Relaxed structures: ScAlN2

In ScAlN2, every Sc atom was replaced by Ti or Ga. Each began in the structure of ScAlN2, and the atoms and the lattice relaxed within its symmetry.

ScAlN2 (P4/mmm), relaxed in PBEsol (VASP):
{"group": "P4/mmm", "cell": {"a": 3.037, "c": 4.315}, "sites": [["Al", "1b", 0, 0, 0.5], ["N", "1a", 0, 0, 0], ["N", "1d", 0.5, 0.5, 0.5], ["Sc", "1c", 0.5, 0.5, 0]]}

TiAlN2 (P4/mmm), relaxed in LDA (Quantum ESPRESSO):
{"group": "P4/mmm", "cell": {"a": 2.895, "c": 4.166}, "sites": [["Al", "1b", 0, 0, 0.5], ["N", "1a", 0, 0, 0], ["N", "1d", 0.5, 0.5, 0.5], ["Ti", "1c", 0.5, 0.5, 0]]}

GaAlN2 (P4/mmm), held on the lattice of ScAlN2, relaxed in PBEsol (VASP):
{"group": "P4/mmm", "cell": {"a": 3.037, "c": 4.315}, "sites": [["Al", "1b", 0, 0, 0.5], ["Ga", "1c", 0.5, 0.5, 0], ["N", "1a", 0, 0, 0], ["N", "1d", 0.5, 0.5, 0.5]]}

GaAlN2 (P4/mmm), held on the lattice of ScAlN2, relaxed in LDA (Quantum ESPRESSO):
{"group": "P4/mmm", "cell": {"a": 3.011, "c": 4.276}, "sites": [["Al", "1b", 0, 0, 0.5], ["Ga", "1c", 0.5, 0.5, 0], ["N", "1a", 0, 0, 0], ["N", "1d", 0.5, 0.5, 0.5]]}

GaAlN2 (P4/mmm), held on the lattice of ScAlN2, relaxed in r2SCAN (VASP):
{"group": "P4/mmm", "cell": {"a": 3.05, "c": 4.325}, "sites": [["Al", "1b", 0, 0, 0.5], ["Ga", "1c", 0.5, 0.5, 0], ["N", "1a", 0, 0, 0], ["N", "1d", 0.5, 0.5, 0.5]]}
